Relaxed structures: MgHg3TeSe3

In MgHg3TeSe3, every Mg atom was replaced by Be, Zn or Pb. Each began in the structure of MgHg3TeSe3, and the atoms and the lattice relaxed within its symmetry.

ZnHg3TeSe3 (Cm), relaxed in PBEsol (VASP):
{"group": "Cm", "cell": {"a": 16.021, "b": 4.309, "c": 7.489, "beta": 117.69}, "sites": [["Hg", "2a", 0.2414, 0, 0.9081], ["Hg", "2a", 0.2614, 0.5, 0.4347], ["Hg", "2a", 0.495, 0.5, 0.3346], ["Se", "2a", 0.0524, 0, 0.7313], ["Se", "2a", 0.3084, 0.5, 0.138], ["Se", "2a", 0.3254, 0, 0.6662], ["Te", "2a", 0.0654, 0.5, 0.2146], ["Zn", "2a", 0.4989, 0, 0.8207]]}

PbHg3TeSe3 (Cm), relaxed in PBEsol (VASP):
{"group": "Cm", "cell": {"a": 15.56, "b": 4.441, "c": 7.283, "beta": 107.82}, "sites": [["Hg", "2a", 0.0143, 0, 0.6953], ["Hg", "2a", 0.2324, 0.5, 0.0243], ["Hg", "2a", 0.2691, 0, 0.549], ["Pb", "2a", 0.4639, 0, 0.2794], ["Se", "2a", 0.0866, 0, 0.4076], ["Se", "2a", 0.3024, 0, 0.9272], ["Se", "2a", 0.3338, 0.5, 0.4293], ["Te", "2a", 0.0458, 0.5, 0.9362]]}
